Relaxed structures: NaAlO2

Superlattices of NaAlO2 and CuAlO2 were built with (0001) interfaces. Each has n planes of Na and then n of Cu, and n was varied. Each stands free: its atoms and lattice relaxed, so the two kinds of layer share one in-plane lattice. The two pure crystals are given unstrained, in the same structure.

NaAlO2 (R-3m), relaxed in r2SCAN (VASP):
{"group": "R-3m", "cell": {"a": 2.863, "c": 15.81}, "sites": [["Al", "3b", 0, 0, 0.5], ["Na", "3a", 0, 0, 0], ["O", "6c", 0, 0, 0.2299]]}

NaAlO2 (R-3m), relaxed in WC (ABINIT):
{"group": "R-3m", "cell": {"a": 2.873, "c": 15.919}, "sites": [["Al", "3b", 0, 0, 0.5], ["Na", "3a", 0, 0, 0], ["O", "6c", 0, 0, 0.2297]]}

NaAlO2 (R-3m), relaxed in GAM (VASP):
{"group": "R-3m", "cell": {"a": 2.905, "c": 16.126}, "sites": [["Al", "3b", 0, 0, 0.5], ["Na", "3a", 0, 0, 0], ["O", "6c", 0, 0, 0.229]]}

NaAlO2 (R-3m), relaxed in LAK (VASP):
{"group": "R-3m", "cell": {"a": 2.871, "c": 15.807}, "sites": [["Al", "3b", 0, 0, 0.5], ["Na", "3a", 0, 0, 0], ["O", "6c", 0, 0, 0.23]]}

NaAlO2 (R-3m), relaxed in PBEsol+U (SIESTA):
{"group": "R-3m", "cell": {"a": 2.884, "c": 15.906}, "sites": [["Al", "3b", 0, 0, 0.5], ["Na", "3a", 0, 0, 0], ["O", "6c", 0, 0, 0.2303]]}

NaCuAl2O4 (R-3m), 1 + 1 superlattice, unstable to distortion according to a learned potential, relaxed in PBEsol (VASP):
{"group": "R-3m", "cell": {"a": 2.843, "c": 32.04}, "sites": [["Al", "6c", 0, 0, 0.2499], ["Cu", "3a", 0, 0, 0], ["Na", "3b", 0, 0, 0.5], ["O", "6c", 0, 0, 0.1152], ["O", "6c", 0, 0, 0.386]]}

NaCuAl2O4 (R-3m), 1 + 1 superlattice, unstable to distortion according to a learned potential, relaxed in GAM (VASP):
{"group": "R-3m", "cell": {"a": 2.879, "c": 32.809}, "sites": [["Al", "6c", 0, 0, 0.2489], ["Cu", "3a", 0, 0, 0], ["Na", "3b", 0, 0, 0.5], ["O", "6c", 0, 0, 0.1153], ["O", "6c", 0, 0, 0.3879]]}

NaCuAl2O4 (R-3m), 1 + 1 superlattice, unstable to distortion according to a learned potential, relaxed in LAK (VASP):
{"group": "R-3m", "cell": {"a": 2.846, "c": 32.323}, "sites": [["Al", "6c", 0, 0, 0.2485], ["Cu", "3a", 0, 0, 0], ["Na", "3b", 0, 0, 0.5], ["O", "6c", 0, 0, 0.1161], ["O", "6c", 0, 0, 0.3877]]}

NaCuAl2O4 (R-3m), 1 + 1 superlattice, unstable to distortion according to a learned potential, relaxed in PBEsol+U (SIESTA):
{"group": "R-3m", "cell": {"a": 2.858, "c": 31.772}, "sites": [["Al", "6c", 0, 0, 0.2504], ["Cu", "3a", 0, 0, 0], ["Na", "3b", 0, 0, 0.5], ["O", "6c", 0, 0, 0.115], ["O", "6c", 0, 0, 0.385]]}

NaCuAl2O4 (R-3m), 2 + 2 superlattice, unstable to distortion according to a learned potential, relaxed in r2SCAN (VASP):
{"group": "R-3m", "cell": {"a": 2.834, "c": 64.027}, "sites": [["Al", "3a", 0, 0, 0], ["Al", "3b", 0, 0, 0.5], ["Al", "6c", 0, 0, 0.2507], ["Cu", "6c", 0, 0, 0.1246], ["Na", "6c", 0, 0, 0.3746], ["O", "6c", 0, 0, 0.0668], ["O", "6c", 0, 0, 0.1821], ["O", "6c", 0, 0, 0.3176], ["O", "6c", 0, 0, 0.4313]]}

NaCuAl2O4 (R-3m), 2 + 2 superlattice, unstable to distortion according to a learned potential, relaxed in PBEsol (VASP):
{"group": "R-3m", "cell": {"a": 2.843, "c": 64.079}, "sites": [["Al", "3a", 0, 0, 0], ["Al", "3b", 0, 0, 0.5], ["Al", "6c", 0, 0, 0.2502], ["Cu", "6c", 0, 0, 0.1249], ["Na", "6c", 0, 0, 0.3749], ["O", "6c", 0, 0, 0.0673], ["O", "6c", 0, 0, 0.1821], ["O", "6c", 0, 0, 0.3175], ["O", "6c", 0, 0, 0.4319]]}

NaCuAl2O4 (R-3m), 2 + 2 superlattice, unstable to distortion according to a learned potential, relaxed in GAM (VASP):
{"group": "R-3m", "cell": {"a": 2.879, "c": 65.611}, "sites": [["Al", "3a", 0, 0, 0], ["Al", "3b", 0, 0, 0.5], ["Al", "6c", 0, 0, 0.2489], ["Cu", "6c", 0, 0, 0.3756], ["Na", "6c", 0, 0, 0.1256], ["O", "6c", 0, 0, 0.0696], ["O", "6c", 0, 0, 0.182], ["O", "6c", 0, 0, 0.3183], ["O", "6c", 0, 0, 0.4333]]}

CuAlO2 (R-3m), unstable to distortion according to a learned potential, relaxed in r2SCAN (VASP):
{"group": "R-3m", "cell": {"a": 2.803, "c": 16.273}, "sites": [["Al", "3b", 0, 0, 0.5], ["Cu", "3a", 0, 0, 0], ["O", "6c", 0, 0, 0.2277]]}

CuAlO2 (R-3m), unstable to distortion according to a learned potential, relaxed in WC (ABINIT):
{"group": "R-3m", "cell": {"a": 2.805, "c": 16.21}, "sites": [["Al", "3b", 0, 0, 0.5], ["Cu", "3a", 0, 0, 0], ["O", "6c", 0, 0, 0.2282]]}

CuAlO2 (R-3m), unstable to distortion according to a learned potential, relaxed in GAM (VASP):
{"group": "R-3m", "cell": {"a": 2.85, "c": 16.724}, "sites": [["Al", "3b", 0, 0, 0.5], ["Cu", "3a", 0, 0, 0], ["O", "6c", 0, 0, 0.2259]]}

CuAlO2 (R-3m), unstable to distortion according to a learned potential, relaxed in LAK (VASP):
{"group": "R-3m", "cell": {"a": 2.82, "c": 16.543}, "sites": [["Al", "3b", 0, 0, 0.5], ["Cu", "3a", 0, 0, 0], ["O", "6c", 0, 0, 0.2267]]}
